Relaxed structures: Fe2Ga

In Fe2Ga, every Fe atom was replaced by Co, Ni or Ru. Each began in the structure of Fe2Ga, and the atoms and the lattice relaxed within its symmetry.

Co2Ga (Cmmm), spin-polarized, unstable to distortion according to a learned potential, relaxed in PBEsol (VASP):
{"group": "Cmmm", "cell": {"a": 3.918, "b": 6.826, "c": 2.535}, "sites": [["Co", "4j", 0, 0.332, 0.5], ["Ga", "2a", 0, 0, 0]]}

Ni2Ga (Cmmm), unstable to distortion according to a learned potential, relaxed in PBEsol (VASP):
{"group": "Cmmm", "cell": {"a": 3.99, "b": 6.902, "c": 2.517}, "sites": [["Ga", "2a", 0, 0, 0], ["Ni", "4j", 0, 0.3332, 0.5]]}

Ru2Ga (Cmmm), held on the lattice of Fe2Ga, relaxed in PBEsol (VASP):
{"group": "Cmmm", "cell": {"a": 4.043, "b": 7.007, "c": 2.505}, "sites": [["Ga", "2a", 0, 0, 0], ["Ru", "4j", 0, 0.3333, 0.5]]}
